Crystal record: MnIn2AlO6 (R3)

This crystal was built from VIn2AlO6 (R3) by replacing V by Mn.

Method
r2SCAN: meta-GGA DFT (VASP), gave the structure
PBEsol: plane-wave DFT (Quantum ESPRESSO), relaxed for itself
CHGNet 0.3.0: machine-learned potential, relaxed for itself

Computing times, on virtual CPUs of a shared Intel Xeon server
Method | k-points | One run
r2SCAN (VASP) | 7×7×7 | not given
PBEsol (Quantum ESPRESSO) | 7×7×7 | 9.9 min on 8 CPUs
r2SCAN-L (VASP) | 7×7×7 | not given
CHGNet 0.3.0 | n/a | under 1 s on 1 CPU
PBEsol+DMFT (w2dynamics) | 8×8×8 | not given
One run is the wall time to compute the 10-atom cell from scratch, at fixed geometry with those k-points, plus any analysis of its bands, orbitals and charges, which differs between methods. DMFT's k-points and times are for primitive cells, which can have fewer atoms, and one run covers its bands and all the iterations of its loop.

A machine-learned potential finds that this structure, once disturbed, distorts and gains at least 21 meV per atom. r2SCAN tends to overstate a metal's moments. r2SCAN often misses the gap of magnetic compounds like this one. The formation energy's elemental references include antiferromagnetic fcc Mn. The density of states is a broadened average over interpolated bands, and can be 20% or more from the value at the Fermi level itself. The spins were started parallel, and another order may lie lower.

Structure
The crystal is trigonal (R3). Its primitive cell in extended XYZ format, in Å:
10
Lattice="2.6119 1.508 4.5606 -2.6119 1.508 4.5606 0 -3.016 4.5606" pbc="T T T"
O 0.993 1.754 7.505
O 1.022 -1.737 7.505
O -2.015 -0.017 7.505
O -0.914 -1.215 5.163
O -0.595 1.399 5.163
O 1.509 -0.184 5.163
Al 0 0 3.882
Mn 0 0 10.707
In 0 0 13.668
In 0 0 6.857

Properties
Property | r2SCAN | PBEsol | CHGNet 0.3.0
Formation energy (eV/atom) | −2.214 | −1.954 | n/a
Spin moment per atom (μB) | 0.40 | 0.40 | n/a
Volume per atom (Å³) | 10.78 | 10.67 | 11.18
Density of states at E_F (states/eV per atom) | 0.39 | 0.38 | n/a

It has no band gap in r2SCAN, and the states at the Fermi level are mainly Mn d and O p. The hybrid HSE06 in the program VASP has no result, as it failed a test of convergence. Dynamical mean-field theory (PBEsol+DMFT in w2dynamics; U = 6.8 eV and J = 0.76 eV on Mn d; a static U of 8 eV on O p) describes the paramagnet at 600 K. Such results depend on U and J, and a gap is typically 0.6 eV off. The paramagnet is an insulator, whose states are 60% Mn d just below the gap and 73% just above. It has a gap of about 1.1 eV and unscreened d moments of up to 3.9 μB.

Stability
At 0 K, CHGNet 0.3.0 finds it unstable, with imaginary vibration at the zone centre (down to 280i cm⁻¹).